Relaxed structures: GeSi5

In GeSi5, every Ge atom was replaced by C or Sn. Each began in the structure of GeSi5, and the atoms and the lattice relaxed within its symmetry.

CSi5 (P-3m1), relaxed in PBEsol:
{"group": "P-3m1", "cell": {"a": 3.552, "c": 18.079}, "sites": [["C", "2d", "1/3", "2/3", 0.6334], ["Si", "2d", "1/3", "2/3", 0.2079], ["Si", "2d", "1/3", "2/3", 0.3381], ["Si", "2d", "1/3", "2/3", 0.5276], ["Si", "2d", "1/3", "2/3", 0.8446], ["Si", "2d", "1/3", "2/3", 0.9737]]}

SnSi5 (P-3m1), relaxed in PBEsol:
{"group": "P-3m1", "cell": {"a": 3.946, "c": 19.678}, "sites": [["Si", "2d", "1/3", "2/3", 0.1771], ["Si", "2d", "1/3", "2/3", 0.2966], ["Si", "2d", "1/3", "2/3", 0.5185], ["Si", "2d", "1/3", "2/3", 0.8606], ["Si", "2d", "1/3", "2/3", 0.9811], ["Sn", "2d", "1/3", "2/3", 0.6503]]}

SnSi5 (P-3m1), held on the lattice of GeSi5, relaxed in PBEsol:
{"group": "P-3m1", "cell": {"a": 3.85, "c": 19.084}, "sites": [["Si", "2d", "1/3", "2/3", 0.1758], ["Si", "2d", "1/3", "2/3", 0.2957], ["Si", "2d", "1/3", "2/3", 0.5179], ["Si", "2d", "1/3", "2/3", 0.8608], ["Si", "2d", "1/3", "2/3", 0.9818], ["Sn", "2d", "1/3", "2/3", 0.6495]]}
